Relaxed structures: Li3Sb

Superlattices of Li3Sb and Li3Bi were built with (110) interfaces. Each has n planes of Sb and then n of Bi, and n was varied. Each stands free: its atoms and lattice relaxed, so the two kinds of layer share one in-plane lattice. The two pure crystals are given unstrained, in the same structure.

Li6BiSb (P4/mmm), 1 + 1 superlattice, relaxed in PBEsol (GPAW):
{"group": "P4/mmm", "cell": {"a": 4.67, "c": 6.563}, "sites": [["Bi", "1a", 0, 0, 0], ["Li", "1b", 0, 0, 0.5], ["Li", "1c", 0.5, 0.5, 0], ["Li", "4i", 0, 0.5, 0.2546], ["Sb", "1d", 0.5, 0.5, 0.5]]}

Li6BiSb (Pmmn), 2 + 2 superlattice, relaxed in PBEsol (GPAW):
{"group": "Pmmn", "origin": 2, "cell": {"a": 4.669, "b": 6.569, "c": 9.335}, "sites": [["Bi", "2a", 0.25, 0.25, 0.1258], ["Li", "2b", 0.25, 0.75, 0.1247], ["Li", "2b", 0.25, 0.75, 0.6237], ["Li", "4e", 0.25, 0.0031, 0.8711], ["Li", "4e", 0.25, 0.503, 0.3778], ["Sb", "2a", 0.25, 0.25, 0.6233]]}
